Relaxed structures: MgZn5S2Se4

One point defect at a time was put into MgZn5S2Se4: Zn vacancy (site 1 of 5); Zn vacancy (site 3 of 5); Mg-on-Zn antisite (site 5 of 5). The perfect cell has 24 atoms. Its lattice was held, and the atoms relaxed.

MgZn5S2Se4 (Cm), relaxed in r2SCAN:
{"group": "Cm", "cell": {"a": 20.607, "b": 3.971, "c": 6.516, "beta": 90.12}, "sites": [["Mg", "2a", 0.2732, 0.5, 0.488], ["S", "2a", 0.2205, 0, 0.6277], ["S", "2a", 0.2764, 0.5, 0.1086], ["Se", "2a", 0.0572, 0.5, 0.6299], ["Se", "2a", 0.114, 0, 0.1294], ["Se", "2a", 0.3893, 0.5, 0.6282], ["Se", "2a", 0.4433, 0, 0.1286], ["Zn", "2a", 0.056, 0.5, 0.0058], ["Zn", "2a", 0.114, 0, 0.5072], ["Zn", "2a", 0.2251, 0, 0.9881], ["Zn", "2a", 0.3855, 0.5, 0.004], ["Zn", "2a", 0.4457, 0, 0.5044]]}

A neutral Zn vacancy (site 1 of 5) in MgZn5S2Se4 (Cm), 24-atom cell, spin-polarized, relaxed in r2SCAN:
23
Lattice="0.0065 -3.9709 6.5156 -0.0065 -3.9709 -6.5156 10.3034 1.9855 0.0103" pbc="T T T"
Se 7.958 -1.99 -5.662
Mg 4.606 -3.971 -3.289
Zn 1.12 -2.018 -3.25
Zn 7.936 -1.989 -3.192
Se 9.118 -3.979 -2.401
S 5.75 -1.987 -2.415
Se 9.115 0.009 -2.409
Se 2.212 -3.967 -2.335
Zn 5.63 -5.925 -0.063
Zn 5.642 -2.025 -0.059
Zn 2.389 0.004 -0.005
Zn 9.191 -3.982 0.064
Zn 9.193 0.01 0.05
S 4.665 -3.975 0.712
S 4.625 -0.005 0.726
Se 1.195 -5.967 0.823
Se 1.188 -1.965 0.824
Se 7.983 -1.982 0.84
Mg 4.684 -3.975 3.141
Zn 7.93 -1.982 3.305
Zn 1.127 -1.945 3.267
Se 2.269 -3.968 4.066
S 5.75 -1.989 4.099

A neutral Zn vacancy (site 1 of 5) in MgZn5S2Se4 (Cm), 24-atom cell, spin-polarized, relaxed in PBEsol (doubtful):
23
Lattice="0.0073 -3.9495 6.4833 -0.0073 -3.9495 -6.4833 10.2465 1.9747 0.0116" pbc="T T T"
Se 7.938 -1.974 -5.634
Mg 4.559 -3.953 -3.262
Zn 1.11 -2.025 -3.274
Zn 7.889 -1.979 -3.176
Se 9.073 -3.959 -2.394
S 5.721 -1.978 -2.389
Se 9.068 0.011 -2.4
Se 2.165 -3.951 -2.286
Zn 5.605 -5.882 -0.041
Zn 5.602 -2.017 -0.045
Zn 2.338 0.003 0.033
Zn 9.17 -3.948 0.066
Zn 9.179 0.013 0.057
S 4.605 -3.951 0.701
S 4.589 0 0.721
Se 1.226 -5.846 0.784
Se 1.229 -2.05 0.786
Se 7.939 -1.964 0.831
Mg 4.652 -3.954 3.125
Zn 1.12 -1.934 3.213
Zn 7.879 -1.972 3.285
Se 2.231 -3.953 4.067
S 5.721 -1.977 4.098

A neutral Zn vacancy (site 3 of 5) in MgZn5S2Se4 (Cm), 24-atom cell, spin-polarized, relaxed in r2SCAN:
23
Lattice="0.0065 -3.9709 6.5156 -0.0065 -3.9709 -6.5156 10.3034 1.9855 0.0103" pbc="T T T"
Se 7.961 -1.996 -5.697
Mg 4.723 -3.905 -3.304
Zn 1.122 -1.984 -3.227
Zn 7.878 -1.987 -3.223
Se 2.279 -3.972 -2.415
Se 9.127 -3.967 -2.431
S 5.801 -1.982 -2.353
Se 9.126 -0.009 -2.423
Zn 5.632 -5.955 -0.092
Zn 2.418 -3.981 0.043
Zn 9.108 -3.949 0.024
Zn 2.4 0.012 0.034
Zn 9.136 -0.036 0.035
Se 1.131 -5.949 0.83
S 4.588 -4.076 0.758
Se 1.173 -1.991 0.824
Se 7.937 -1.991 0.838
S 4.564 0.122 0.761
Mg 4.733 -4.029 3.211
Zn 1.132 -1.987 3.281
Zn 7.943 -1.989 3.282
Se 2.289 -3.969 4.098
S 5.77 -1.982 4.083

A neutral Zn vacancy (site 3 of 5) in MgZn5S2Se4 (Cm), 24-atom cell, spin-polarized, relaxed in PBEsol (doubtful):
23
Lattice="0.0073 -3.9495 6.4833 -0.0073 -3.9495 -6.4833 10.2465 1.9747 0.0116" pbc="T T T"
Se 7.908 -1.98 -5.668
Mg 4.725 -3.87 -3.306
Zn 1.117 -1.978 -3.214
Zn 7.82 -1.979 -3.214
Se 2.269 -3.953 -2.401
Se 9.076 -3.944 -2.412
Se 9.073 -0.012 -2.407
S 5.781 -1.972 -2.275
Zn 5.56 -5.919 -0.069
Zn 2.424 -3.958 0.048
Zn 9.046 -3.901 0.037
Zn 9.065 -0.053 0.044
Zn 2.405 0.01 0.04
S 4.59 -3.992 0.725
S 4.568 0.068 0.734
Se 1.129 -5.918 0.824
Se 1.157 -1.981 0.816
Se 7.823 -1.976 0.824
Mg 4.734 -4.028 3.168
Zn 1.129 -1.979 3.26
Zn 7.899 -1.979 3.254
Se 2.28 -3.951 4.08
S 5.744 -1.974 4.082

A neutral Mg-on-Zn antisite (site 5 of 5) in MgZn5S2Se4 (Cm), 24-atom cell, relaxed in r2SCAN:
24
Lattice="0.0065 -3.9709 6.5156 -0.0065 -3.9709 -6.5156 10.3034 1.9855 0.0103" pbc="T T T"
Se 7.933 -1.986 -5.725
Mg 4.639 -3.976 -3.328
Zn 1.148 -1.969 -3.225
Mg 7.941 -1.986 -3.184
Se 2.263 -3.977 -2.414
Se 9.166 -4.025 -2.385
S 5.67 -1.988 -2.388
Se 9.172 0.054 -2.388
Zn 5.652 -5.958 -0.105
Zn 2.359 -3.972 0.029
Zn 5.644 -1.984 -0.049
Zn 2.363 0.002 0.035
Zn 9.162 0.008 0.046
Zn 9.162 -3.979 0.05
S 4.606 -3.981 0.711
S 4.608 0.009 0.72
Se 1.176 -5.955 0.848
Se 1.177 -1.986 0.843
Se 7.957 -1.985 0.837
Mg 4.667 -3.968 3.177
Zn 1.141 -2 3.285
Zn 7.964 -1.985 3.301
Se 2.305 -3.963 4.107
S 5.764 -1.984 4.068

A neutral Mg-on-Zn antisite (site 5 of 5) in MgZn5S2Se4 (Cm), 24-atom cell, relaxed in PBEsol:
24
Lattice="0.0073 -3.9495 6.4833 -0.0073 -3.9495 -6.4833 10.2465 1.9747 0.0116" pbc="T T T"
Se 7.883 -1.975 -5.698
Mg 4.612 -3.956 -3.319
Zn 1.145 -1.957 -3.209
Mg 7.898 -1.975 -3.161
Se 2.242 -3.956 -2.398
Se 9.121 -4.012 -2.366
S 5.632 -1.978 -2.366
Se 9.128 0.062 -2.37
Zn 5.619 -5.927 -0.108
Zn 2.345 -3.95 0.031
Zn 5.611 -1.973 -0.046
Zn 2.349 0.002 0.038
Zn 9.111 -3.958 0.056
Zn 9.111 0.009 0.051
S 4.581 -3.961 0.693
S 4.583 0.011 0.704
Se 1.169 -5.923 0.845
Se 1.17 -1.975 0.84
Se 7.912 -1.974 0.834
Mg 4.645 -3.946 3.151
Zn 1.137 -1.99 3.268
Zn 7.92 -1.975 3.284
Se 2.291 -3.941 4.091
S 5.739 -1.973 4.051
